Trigonal LaZnAsO from first principles

LaZnAsO was built from YZnAsO (R-3m) by replacing Y by La.

How was it computed?
The geometry is from HSE06 (our DFT code, 420 eV cutoff) under symmetry constraints. Single-point runs followed with PBEsol+U (Quantum ESPRESSO; U = 7 eV on Zn 3d with atomic projectors). Values from r2SCAN (our DFT code) and the machine-learned potential MACE-MPA-0 follow a separate relaxation.

Computing times, on virtual CPUs of a shared AMD EPYC server
Method | k-points | One run
HSE06 (our DFT code) | 8×8×8 | 48 s on 8 CPUs
r2SCAN (our DFT code) | 8×8×8 | 69 s on 1 CPU
PBEsol+U (Quantum ESPRESSO) | 8×8×8 | not given
r2SCAN+D3(BJ) (our DFT code) | 8×8×8 | 40 s on 1 CPU
MGGAC (VASP) | 8×8×8 | not given
HISS (our DFT code) | 5×5×5 | 61 s on 2 CPUs
MACE-MPA-0 | n/a | under 1 s on 1 CPU
One run is the wall time to compute the 8-atom cell from scratch, at fixed geometry with those k-points, plus any analysis of its bands, orbitals and charges, which differs between methods.

What does the calculation predict?
Property | Method and value
Band gap (eV) | HSE06 gives 1.69, r2SCAN gives 1.25, PBEsol+U gives 0.89
Formation energy (eV/atom) | HSE06 gives −1.992, r2SCAN gives −2.061, MACE-MPA-0 gives −1.938
Volume per atom (Å³) | HSE06 gives 19.54, r2SCAN gives 19.49, MACE-MPA-0 gives 19.56
Bulk modulus (GPa) | MACE-MPA-0 gives 88
Harmonic-mean electron mass (m_e) | r2SCAN gives 0.218
Harmonic-mean hole mass (m_e) | r2SCAN gives 0.36

In HSE06 the gap is direct.

What has been measured?
A sample of this composition has been made, with a cell that fits P4/nmm (Lincke et al., 2009).

What is known of its stability?
At 0 K, PBEsol in our DFT code finds no imaginary vibration at the zone centre.

Where are the atoms?
{"space_group": "R-3m (No. 166, hexagonal axes)", "abc_angstrom": [4.107, 4.107, 32.088], "angles": [90, 90, 120], "sites": [["O", "6c", 0, 0, 0.1939], ["Zn", "6c", 0, 0, 0.3043], ["As", "6c", 0, 0, 0.3863], ["La", "6c", 0, 0, 0.12]]}

La has 4 O at 2.37 to 2.45 Å; Zn has 4 As at 2.49 to 2.63 Å.